Relaxed structures: MgGeO3

Superlattices of MgGeO3 and MgSnO3 were built with (100) interfaces. Each has n planes of Ge and then n of Sn, and n was varied. Indices refer to the conventional cell of the ordered crystal (Cm). Each stands free: its atoms and lattice relaxed, so the two kinds of layer share one in-plane lattice. The two pure crystals are given unstrained, in the same structure.

MgSnO3 (Cm), unstable to distortion according to a learned potential, relaxed in PBEsol (VASP):
{"group": "Cm", "cell": {"a": 13.467, "b": 3.19, "c": 5.177, "beta": 90.3}, "sites": [["Mg", "2a", 0.1745, 0.5, 0.2981], ["Mg", "2a", 0.4534, 0.5, 0.3473], ["O", "2a", 0.0425, 0.5, 0.0895], ["O", "2a", 0.1117, 0, 0.4903], ["O", "2a", 0.1999, 0, 0.0136], ["O", "2a", 0.2968, 0.5, 0.5308], ["O", "2a", 0.3877, 0.5, 0.9982], ["O", "2a", 0.46, 0, 0.6075], ["Sn", "2a", 0.0522, 0, 0.8383], ["Sn", "2a", 0.3213, 0, 0.7863]]}
